Relaxed structures: HfIrSi2

Films of HfIrSi2 with (100) faces were cut to different thicknesses. Each has the bulk's composition, and bare surfaces. Indices refer to the conventional cell of the ordered crystal (Pmn21). The in-plane lattice was held at the bulk's, and all atoms relaxed.

The (100) surface of HfIrSi2 (Pmn21), 4.0 Å film, relaxed in PBE (VASP):
8
Lattice="5.7719 0 0 0 5.2822 0 0 0 15.019" pbc="T T F"
Ir 3.487 0.684 6.429
Si 3.471 3.155 6.379
Si 1.452 4.688 6.449
Hf 0.694 2.037 6.887
Hf 5.078 4.679 8.132
Si 2.301 0.514 8.64
Si 4.32 2.047 8.571
Ir 2.285 3.325 8.59

The (100) surface of HfIrSi2 (Pmn21), 6.1 Å film, relaxed in PBE (VASP):
12
Lattice="5.7719 0 0 0 5.2822 0 0 0 17.0381" pbc="T T F"
Si 1.413 4.572 6.32
Si 3.706 3.287 6.383
Ir 3.477 0.683 6.629
Hf 0.573 1.979 6.8
Si 2.078 0.527 8.519
Si 4.315 2.032 8.519
Ir 2.262 3.432 8.519
Hf 5.221 4.663 8.519
Hf 0.573 1.979 10.238
Ir 3.477 0.683 10.409
Si 3.706 3.287 10.655
Si 1.413 4.572 10.718

The (100) surface of HfIrSi2 (Pmn21), 8.1 Å film, relaxed in PBE (VASP):
16
Lattice="5.7719 0 0 0 5.2822 0 0 0 19.0571" pbc="T T F"
Si 1.278 4.582 6.301
Si 3.866 3.339 6.386
Ir 3.448 0.518 6.767
Hf 0.435 1.943 6.752
Ir 2.265 3.45 8.352
Si 2.009 0.711 8.578
Si 4.279 1.97 8.552
Hf 5.24 4.615 8.588
Hf 0.532 1.974 10.469
Si 3.763 3.352 10.48
Si 1.493 4.611 10.505
Ir 3.507 0.809 10.705
Ir 2.324 3.159 12.29
Hf 5.337 4.585 12.305
Si 1.906 0.698 12.671
Si 4.494 1.941 12.757
